Er2Co3Ga9 (Cmcm)

The starting structure is Materials Project mp-866685.

VASP relaxed the atoms and the lattice in PBE, with PBE PAW potentials (Co, Ga_d, Er_3), a 520 eV cutoff, Gaussian smearing of 0.1 eV and 4×4×3 k-points along the computed cell's own vectors. The spins are collinear and spin–orbit coupling is left out, so no moment has an orbital part. An atom's moment is the part within a sphere round it, so the atoms' moments needn't add up to the cell's.

Computing times, on virtual CPUs of a shared Intel Xeon server
Method | k-points | Work | Runs | Total CPU time
PBE (VASP) | 4×4×3 | 1 cell of 28 atoms, relaxed | 4 | 6.9 h
A total includes any relaxation, mostly from another method's geometry, and further runs for band edges, spin states, other properties or references, whose cells and meshes can differ.

The 4f electrons of Er are frozen in the core, as in Er³⁺, so no computed moment includes theirs. By Hund's rules the free ion has 9 μB, from spin and orbit together, and a crystal's field can lower that. The PBE formation energy is against the pure elements, each relaxed by the same method, and has no fitted corrections. In a test on known compounds, such values lay typically 0.05 eV per atom from measured enthalpies, and over 0.18 in one case of ten. It doesn't show whether the crystal is stable against other compounds.

The crystal is orthorhombic (Cmcm). Its 28-atom cell in fractional coordinates:
a, b, c = 7.347, 7.347, 9.392 Å; α, β, γ = 90°, 90°, 60.21°
Co 0.171 0.171 0
Co 0.5 0.5 0.5
Co 0.5 0.5 0
Co 0.829 0.829 0.5
Co 0.829 0.829 0
Co 0.171 0.171 0.5
Ga 0.0513 0.1635 0.75
Ga 0.9487 0.8365 0.25
Ga 0.1635 0.0513 0.25
Ga 0.8365 0.9487 0.75
Ga 0.3798 0.6202 0.25
Ga 0.6202 0.3798 0.75
Ga 0.8332 0.1668 0.0588
Ga 0.1668 0.8332 0.5588
Ga 0.1668 0.8332 0.9412
Ga 0.8332 0.1668 0.4412
Ga 0.1659 0.4995 0.0723
Ga 0.8341 0.5005 0.5723
Ga 0.4995 0.1659 0.9277
Ga 0.5005 0.8341 0.4277
Ga 0.8341 0.5005 0.9277
Ga 0.1659 0.4995 0.4277
Ga 0.5005 0.8341 0.0723
Ga 0.4995 0.1659 0.5723
Er 0.1686 0.5027 0.75
Er 0.8314 0.4973 0.25
Er 0.5027 0.1686 0.25
Er 0.4973 0.8314 0.75

Spin moments in μB, without the 4f electrons of Er, in the same order of atoms:
PBE: 0.00 0.00 0.00 0.00 0.00 0.00 0.00 0.00 0.00 0.00 0.00 0.00 0.00 0.00 0.00 0.00 0.00 0.00 0.00 0.00 0.00 0.00 0.00 0.00 0.00 0.00 0.00 0.00

Property | Method and value
Net spin moment of the 28-atom cell, without the 4f electrons of Er | PBE gives 0.00 μB
Formation energy | PBE gives −0.474 eV/atom
Volume | PBE gives 15.71 Å³ per atom

In PBE the state given has no atom with a moment of 0.1 μB or more, and no gap or one of under 0.1 eV. Its spins started with sizes of 2.5 μB on Co. The crystal was first relaxed from a start with parallel spins, and two other patterns of signs were then tried at that geometry. Both ended with much the same moments as the first. An order that wasn't tried may lie lower. The relaxation kept the symmetry of the atoms and their starting spins. Any distortions of under 0.02 Å were then averaged out.